Relaxed structures: Mn2CoNi

Biaxial strain was applied to Mn2CoNi in the (001) plane. Positive strain is tensile. Indices refer to the conventional cell of the ordered crystal (P2/m). On the hexagonal axes of the simpler crystal in which Co and Ni aren't told apart, (001) is of the type {0001}. The atoms and the rest of the lattice relaxed, so that the only stress is the imposed one.

Mn2CoNi (P2/m), -2.4% biaxial strain in the (001) plane, relaxed in PBEsol (VASP):
{"group": "P2/m", "cell": {"a": 4.085, "b": 2.364, "c": 4.282, "beta": 108.55}, "sites": [["Co", "1a", 0, 0, 0], ["Mn", "1f", 0, 0.5, 0.5], ["Mn", "1g", 0.5, 0, 0.5], ["Ni", "1e", 0.5, 0.5, 0]]}

Mn2CoNi (P2/m), -1.2% biaxial strain in the (001) plane, relaxed in PBEsol (VASP):
{"group": "P2/m", "cell": {"a": 4.135, "b": 2.394, "c": 4.265, "beta": 108.87}, "sites": [["Co", "1a", 0, 0, 0], ["Mn", "1f", 0, 0.5, 0.5], ["Mn", "1g", 0.5, 0, 0.5], ["Ni", "1e", 0.5, 0.5, 0]]}

Mn2CoNi (P2/m), +1.2% biaxial strain in the (001) plane, relaxed in PBEsol (VASP):
{"group": "P2/m", "cell": {"a": 4.233, "b": 2.452, "c": 4.235, "beta": 109.53}, "sites": [["Co", "1a", 0, 0, 0], ["Mn", "1e", 0.5, 0.5, 0], ["Mn", "1g", 0.5, 0, 0.5], ["Ni", "1f", 0, 0.5, 0.5]]}

Mn2CoNi (P2/m), +2.4% biaxial strain in the (001) plane, relaxed in PBEsol (VASP):
{"group": "P2/m", "cell": {"a": 4.217, "b": 2.481, "c": 4.286, "beta": 109.86}, "sites": [["Co", "1a", 0, 0, 0], ["Mn", "1e", 0.5, 0.5, 0], ["Mn", "1g", 0.5, 0, 0.5], ["Ni", "1f", 0, 0.5, 0.5]]}

Mn2CoNi (P2/m), +2.4% biaxial strain in the (001) plane, other dimensions held, relaxed in PBEsol (VASP):
{"group": "P2/m", "cell": {"a": 4.26, "b": 2.481, "c": 4.286, "beta": 109.63}, "sites": [["Co", "1a", 0, 0, 0], ["Mn", "1e", 0.5, 0.5, 0], ["Mn", "1g", 0.5, 0, 0.5], ["Ni", "1f", 0, 0.5, 0.5]]}
